Computed properties of Sr3CaRh2Ag2N2 (Fmmm)

This crystal was built from Ca2RhAgN (P4/mmm) by replacing 75% of the Ca by Sr in an ordered pattern.

Structure relaxed by r2SCAN in a DFT program. Relaxed separately: the hybrid HSE06, PBEsol and the machine-learned potential MACE-MPA-0.

Computing times, on virtual CPUs of a shared AMD EPYC server
Method | k-points | One run
r2SCAN | 6×6×6 | 79 s on 1 CPU
PBEsol | 6×6×6 | 54 s on 1 CPU
r2SCAN+SOC | 6×6×6 | 91 s on 2 CPUs
HSE06 | 6×6×6 | 43 s on 8 CPUs
MACE-MPA-0 | n/a | under 1 s on 1 CPU
One run is the wall time to compute the 10-atom cell from scratch, at fixed geometry with those k-points, plus any analysis of its bands, orbitals and charges, which differs between methods.

HSE06 tends to make a metal's bands too wide and its moments too large, so a GGA is often nearer to measurement. The density of states is a broadened average over interpolated bands, and can be 20% or more from the value at the Fermi level itself.

The crystal is orthorhombic (Fmmm). Its primitive cell in POSCAR format:
Sr3CaRh2Ag2N2
1.0
5.2636 0 3.7952
0 5.3691 3.7952
0 -5.3691 3.7952
N Sr Ca Rh Ag
2 3 1 2 2
Direct
0.9875 0.2562 0.2562
0.0125 0.7438 0.7438
0 0.5 0
0 0 0.5
0.5 0 0
0.5 0.5 0.5
0 0 0
0 0.5 0.5
0.5 0 0.5
0.5 0.5 0

At 0 K, PBEsol finds no imaginary vibration at the zone centre. Its r2SCAN energy of mixing from Ca2RhAgN and Sr2RhAgN in the P4/mmm structure is +11 meV/atom.

Property | r2SCAN | HSE06 | PBEsol | MACE-MPA-0
Formation energy (eV/atom) | −0.549 | −0.473 | −0.516 | −0.428
Volume per atom (Å³) | 21.45 | 21.65 | 20.81 | 22.09
Bulk modulus (GPa) | 71 | 68 | 74 | 51
Density of states within 0.4 eV of E_F (states/eV per atom) | 0.37 | 0.34 | 0.39 | n/a
Shear modulus (GPa) | 36 | 36 | 38 | 28
Debye temperature from elasticity (K) | 298 | 298 | 303 | 262

It has no band gap in r2SCAN. It has none in HSE06 either.